Relaxed structures: Mg2SnSiAs4

One point defect at a time was put into strained Mg2SnSiAs4: Sn vacancy; Si-on-Sn antisite. The perfect cell has 32 atoms. Its lattice was held, and the atoms relaxed.

Mg2SnSiAs4 (C2), under -3% of biaxial strain in the (110) plane, relaxed in PBEsol (VASP):
{"group": "C2", "cell": {"a": 8.229, "b": 10.958, "c": 5.997, "beta": 133.25}, "sites": [["As", "4c", 0.233, 0.3873, 0.4585], ["As", "4c", 0.2349, 0.6195, 0.0016], ["Mg", "2a", 0, 0.9934, 0], ["Mg", "2b", 0, 0.7445, 0.5], ["Si", "2a", 0, 0.4994, 0], ["Sn", "2b", 0, 0.2491, 0.5]]}

A neutral Sn vacancy in Mg2SnSiAs4 (C2), under -3% of biaxial strain in the (110) plane, 32-atom cell, spin-polarized, relaxed in PBEsol (VASP):
{"group": "C2", "cell": {"a": 18.624, "b": 10.958, "c": 8.737, "beta": 117.9}, "sites": [["As", "4c", 0.0014, 0.4992, 0.7488], ["As", "4c", 0.0125, 0.0165, 0.2322], ["As", "4c", 0.0796, 0.2397, 0.0577], ["As", "4c", 0.1184, 0.2536, 0.6449], ["As", "4c", 0.1236, 0.7691, 0.1461], ["As", "4c", 0.131, 0.7689, 0.6165], ["As", "4c", 0.2361, 0.488, 0.9925], ["As", "4c", 0.2468, 0.9905, 0.4995], ["Mg", "2a", 0, 0.6253, 0], ["Mg", "2b", 0, 0.097, 0.5], ["Mg", "4c", 0.1191, 0.8851, 0.8756], ["Mg", "4c", 0.1216, 0.3514, 0.3687], ["Mg", "4c", 0.2405, 0.1178, 0.24], ["Si", "4c", 0.1142, 0.3703, 0.8706], ["Si", "4c", 0.1224, 0.884, 0.3746], ["Sn", "2b", 0, 0.6327, 0.5], ["Sn", "4c", 0.2484, 0.6264, 0.248]]}

A neutral Si-on-Sn antisite in Mg2SnSiAs4 (C2), under -3% of biaxial strain in the (110) plane, 32-atom cell, relaxed in PBEsol (VASP):
32
Lattice="0.0035 0.0046 -8.7366 -9.3204 -3.2898 -4.3629 0.5573 9.8682 4.3629" pbc="T T T"
Mg -6.831 -0.063 -8.762
As -4.478 1.038 -8.734
Mg -8.691 6.585 -8.709
As -5.432 4.229 -6.763
Sn -3.433 0.045 -6.558
Mg -7.846 3.265 -6.556
Mg -1.011 3.337 -6.554
Si -5.328 6.578 -6.554
As -7.746 0.669 -6.365
As -0.953 0.77 -6.398
As -3.102 7.333 -6.344
As -6.457 7.198 -4.553
As -4.617 0.824 -4.362
Mg -4.514 3.424 -4.4
As -2.051 4.24 -4.353
Si -8.718 6.54 -4.429
Si -1.998 6.58 -4.372
As 0.229 7.308 -4.374
Si -6.799 -0.029 -4.304
As -6.8 -2.385 -4.181
As -0.89 0.676 -2.369
As -2.974 7.331 -2.363
As -7.853 0.703 -2.336
Mg -3.411 0.047 -2.178
Sn -7.85 3.287 -2.176
Sn -0.938 3.279 -2.185
Mg -5.448 6.664 -2.185
As -5.398 4.102 -2.008
Si -4.404 3.375 0.001
As -2.172 4.079 -0.018
Mg -2.076 6.672 0.029
As 0.392 7.497 -0.009
